Monoclinic ScInAl2O6 from first principles

ScInAl2O6 was built from InAlO3 (C2/m; itself made from Al2O3 by substitution) by replacing 50% of the In by Sc in an ordered pattern.

Method
PBEsol: plane-wave DFT (VASP), gave the structure
mBJ: DFT with a model potential (VASP), at the PBEsol geometry
MACE-MPA-0+D3(BJ): machine-learned potential, relaxed for itself

Computing times, on virtual CPUs of a shared server
Method | k-points | One run
PBEsol (VASP) | 8×5×8 | 2.9 min on 2 CPUs
mBJ (VASP) | 8×5×8 | 6.1 min on 2 CPUs
MACE-MPA-0+D3(BJ) | n/a | under 1 s on 1 CPU
One run is the wall time to compute the 10-atom cell from scratch, at fixed geometry with those k-points, plus any analysis of its bands, orbitals and charges, which differs between methods.

In mBJ, the valence edge lies off the points of symmetry and was only roughly located, which at times puts the hole mass 10% or more off.

Structure
data_ScInAl2O6
_symmetry_space_group_name_H-M 'Cm'
_symmetry_Int_Tables_number 8
_cell_length_a 12.735
_cell_length_b 3.144
_cell_length_c 5.886
_cell_angle_alpha 90
_cell_angle_beta 101.66
_cell_angle_gamma 90
loop_
_atom_site_label
_atom_site_fract_x
_atom_site_fract_y
_atom_site_fract_z
O1 0.8438 0 0.9214
O2 0.1527 0 0.0887
O3 0.5207 0 0.7498
O4 0.4836 0 0.2543
O5 0.1683 0 0.5689
O6 0.8283 0 0.42
Al1 0.9131 0 0.2111
Al2 0.0907 0 0.791
Sc1 0.652 0 0.3075
In1 0.3469 0 0.6873

Properties
Property | Method and value
Band gap (eV) | PBEsol gives 3.35, mBJ gives 5.34
Formation energy (eV/atom) | PBEsol gives −2.850, MACE-MPA-0+D3(BJ) gives −2.979
Volume per atom (Å³) | PBEsol gives 11.54, MACE-MPA-0+D3(BJ) gives 11.65
Bulk modulus (GPa) | MACE-MPA-0+D3(BJ) gives 157
Harmonic-mean electron mass (m_e) | PBEsol gives 0.376, mBJ gives 0.510
Harmonic-mean hole mass (m_e) | mBJ gives 4.32

In PBEsol the gap is indirect; the valence edge is mainly O p.

Stability
At 0 K, MACE-MPA-0+D3(BJ) finds no imaginary vibration in a supercell of 20 atoms. Its PBEsol energy of mixing from InAlO3 and ScAlO3 in the C2/m structure is +6 meV/atom.